Trigonal Mg2CdCu3O6 from first principles

Mg2CdCu3O6 was built from MgZnO2 (P3m1; itself made from ZnO by substitution) by replacing 33.3% of the Mg by Cd in an ordered pattern, then replacing Zn by Cu.

Method
PBEsol: plane-wave DFT, gave the structure
MACE-MPA-0: machine-learned potential, relaxed for itself

Computing times, on virtual CPUs of a shared Intel Xeon (Granite Rapids) server
Method | k-points | One run
PBEsol | 6×6×6 | 1.7 min on 1 CPU
MACE-MPA-0 | n/a | under 1 s on 1 CPU
One run is the wall time to compute the 12-atom cell from scratch, at fixed geometry with those k-points, plus any analysis of its bands, orbitals and charges, which differs between methods.

The cell's proportions changed by 33% as it relaxed. A machine-learned potential finds that this structure, once disturbed, distorts and gains at least 31 meV per atom. The density of states is a broadened average over interpolated bands, and can be 20% or more from the value at the Fermi level itself.

Structure
The crystal is trigonal (R32). Its primitive cell in extended XYZ format, in Å:
12
Lattice="0 6.1448 0 5.3215 -3.0724 0 1.7738 -3.0724 -4.2095" pbc="T T T"
O 1.774 3.072 -0.158
O 5.322 -3.072 -0.345
O 3.548 0 -0.252
O 3.684 -1.969 -2.357
O 1.774 0.866 -2.357
O 5.185 1.103 -2.357
Cd 1.774 3.072 -2.357
Mg 5.322 -3.072 -2.376
Mg 3.548 0 -2.337
Cu 1.802 1.008 -0.252
Cu 5.293 1.008 -0.252
Cu 3.548 -2.016 -0.252

Properties
Method | Formation energy (eV/atom) | Volume per atom (Å³) | Density of states within 0.4 eV of E_F (states/eV per atom)
PBEsol | −1.271 | 11.47 | 0.45
MACE-MPA-0 | n/a | 11.93 | n/a

It has no band gap in PBEsol, and the states at the Fermi level are mainly Cu d and O p.

Stability
At 0 K, MACE-MPA-0 finds it unstable, with imaginary vibration at the zone centre (down to 95i cm⁻¹).